Relaxed structures: ZnCdGaAl3O8

One point defect at a time was put into ZnCdGaAl3O8: Al vacancy; F interstitial. The perfect cell has 28 atoms. Its lattice was held, and the atoms relaxed.

ZnCdGaAl3O8 (R3m), relaxed in r2SCAN:
{"group": "R3m", "cell": {"a": 5.835, "c": 14.531}, "sites": [["Al", "9b", 0.0015, 0.5008, 0.0002], ["Cd", "3a", 0, 0, 0.1277], ["Ga", "3a", 0, 0, 0.4995], ["O", "3a", 0, 0, 0.2701], ["O", "3a", 0, 0, 0.7355], ["O", "9b", 0.034, 0.517, 0.2575], ["O", "9b", 0.1904, 0.3808, 0.0733], ["Zn", "3a", 0, 0, 0.8743]]}

A neutral Al vacancy in ZnCdGaAl3O8 (R3m), 28-atom cell, spin-polarized, relaxed in r2SCAN:
27
Lattice="-5.835 0 0 2.9175 -5.0533 0 2.9175 -1.6844 9.6872" pbc="T T T"
Al 0 -5.037 0.004
Al -4.377 -2.496 0.001
Al -1.458 -2.496 0.001
O 0 -3.346 0.995
O -4.181 -0.92 1.044
O -1.654 -0.92 1.044
O -2.917 -3.092 1.059
Cd 2.917 -4.985 1.887
Ga -2.917 -1.644 2.411
Zn 0 -3.386 3.02
O -1.505 -2.3 3.609
O 1.505 -2.3 3.609
O 0 -5.202 3.74
O 2.917 -5.276 3.925
Al -1.466 -0.909 4.859
Al 1.466 -0.909 4.859
O 0 -1.535 5.94
O -2.917 -1.441 5.944
O -1.649 -4.485 5.962
O 1.648 -4.485 5.962
Cd 0 -3.446 6.659
Ga 2.917 -5.107 7.276
Zn -2.917 -1.689 7.904
O 1.605 -5.8 8.607
O 4.23 -5.8 8.607
O 2.917 -3.539 8.573
O 0 -3.355 8.747

A neutral Al vacancy in ZnCdGaAl3O8 (R3m), 28-atom cell, spin-polarized, relaxed in PBEsol:
27
Lattice="-5.8419 0 0 2.9209 -5.0592 0 2.9209 -1.6864 9.6918" pbc="T T T"
Al 0 -5.036 0.005
Al -4.385 -2.497 0
Al -1.456 -2.497 0
O 0 -3.347 0.999
O -4.19 -0.918 1.049
O -1.652 -0.918 1.049
O -2.921 -3.103 1.053
Cd 2.921 -4.986 1.901
Ga -2.921 -1.654 2.418
Zn 0 -3.386 3.025
O -1.51 -2.315 3.612
O 1.51 -2.315 3.612
O 0 -5.205 3.739
O 2.921 -5.3 3.923
Al -1.473 -0.911 4.857
Al 1.473 -0.911 4.857
O -2.921 -1.459 5.942
O -1.644 -4.491 5.966
O 1.644 -4.491 5.966
O 0 -1.54 5.951
Cd 0 -3.458 6.657
Ga 2.921 -5.095 7.279
Zn -2.921 -1.681 7.892
O 1.603 -5.803 8.611
O 4.239 -5.803 8.611
O 2.921 -3.53 8.578
O 0 -3.35 8.746

A neutral F interstitial in ZnCdGaAl3O8 (R3m), 28-atom cell, spin-polarized, relaxed in r2SCAN:
29
Lattice="-5.835 0 0 2.9175 -5.0533 0 2.9175 -1.6844 9.6872" pbc="T T T"
Al -1.41 -2.603 0.033
Al -4.287 -2.497 0.154
O 0.083 -3.403 0.969
O -1.598 -0.977 0.998
O -4.106 -0.926 1.066
O -2.762 -3.063 1.271
Cd 2.943 -5.052 1.822
Ga -2.832 -1.608 2.432
Zn 0.032 -3.322 2.998
O 0.024 -5.175 3.711
O -1.559 -2.398 3.714
O 1.636 -2.395 3.709
O 2.931 -4.997 3.887
Al -1.461 -5.88 4.801
Al 1.467 -5.854 4.783
Al -2.889 -3.342 4.79
O -0.039 -1.478 5.736
O -2.872 -1.67 5.769
O -1.654 -4.328 5.872
O 1.663 -4.299 5.879
Cd -0.013 -3.341 6.723
Ga 2.881 -5.06 7.16
Zn -2.775 -1.844 7.74
O 1.026 -1.488 7.788
O 1.649 -5.863 8.581
O 3.063 -3.685 8.561
O 0.017 -3.539 8.807
F 4.947 -5.815 9.295
Al 0.059 -1.792 9.59

A neutral F interstitial in ZnCdGaAl3O8 (R3m), 28-atom cell, spin-polarized, relaxed in PBEsol:
29
Lattice="-5.8419 0 0 2.9209 -5.0592 0 2.9209 -1.6864 9.6918" pbc="T T T"
Al -1.417 -2.621 0.026
Al -4.309 -2.498 0.155
O 0.074 -3.412 0.973
O -1.598 -0.992 1
O -4.114 -0.922 1.065
O -2.773 -3.078 1.273
Cd 2.943 -5.069 1.827
Ga -2.838 -1.606 2.431
Zn 0.034 -3.316 2.994
O 0.027 -5.168 3.711
O -1.556 -2.396 3.713
O 1.64 -2.394 3.708
O 2.943 -4.993 3.888
Al -1.449 -5.877 4.802
Al 1.467 -5.848 4.782
Al -2.886 -3.337 4.798
O -0.032 -1.476 5.718
O -2.872 -1.664 5.772
O -1.638 -4.323 5.884
O 1.669 -4.296 5.887
Cd -0.001 -3.316 6.731
Ga 2.897 -5.078 7.168
Zn -2.797 -1.851 7.743
O 1.017 -1.519 7.802
O 1.639 -5.879 8.578
O 3.057 -3.692 8.568
O 0.006 -3.562 8.807
F 4.953 -5.833 9.325
Al 0.07 -1.797 9.575
